MnSbO3 (P4mm)

This crystal was derived from CoAsO3 (P4mm; itself made from BiCoO3 by substitution) by replacing As by Sb, then replacing Co by Mn.

VASP relaxed the cell in rev-vdW-DF2, with PBE PAW potentials (O, Mn_pv, Sb), a 520 eV cutoff, Gaussian smearing of 0.1 eV.

Computing times, on virtual CPUs of a shared server
Method | k-points | One run
rev-vdW-DF2 (VASP) | 7×7×7 | 2.5 min on 4 CPUs
One run is the wall time to compute the 10-atom cell from scratch, at fixed geometry with those k-points, plus any analysis of its bands, orbitals and charges, which differs between methods.

A machine-learned potential finds that this structure, once disturbed, distorts and gains at least 129 meV per atom. rev-vdW-DF2 often misses the gap of magnetic compounds like this one. The formation energy's elemental references include antiferromagnetic fcc Mn. Bulk MnSbO3 was computed with one antiparallel order, which can lower its symmetry. At its relaxed geometry under rev-vdW-DF2, the parallel order ends within 15 meV per magnetic atom, so the true order is left open.

The crystal is tetragonal (P4mm). Its 10-atom cell in extended XYZ format, in Å:
10
Lattice="0 -5.1595 0 -5.1595 0 0 -2.5798 -2.5798 -4.628" pbc="T T T"
O -1.29 -1.29 -1.284
O -2.58 -5.16 -3.802
O -3.87 -1.29 -1.284
O -3.87 -3.87 -1.284
O -5.16 -2.58 -3.802
O -1.29 -3.87 -1.284
Mn -2.58 -5.16 -1.899
Mn -5.16 -2.58 -1.899
Sb -2.58 -2.58 -4.558
Sb -5.16 -5.16 -4.558

Mn has 5 O at 1.90 to 1.93 Å; Sb has 8 O at 2.27 to 2.69 Å.

Property | rev-vdW-DF2
Formation energy (eV/atom) | −1.462
Volume per atom (Å³) | 12.32

It has no band gap in rev-vdW-DF2.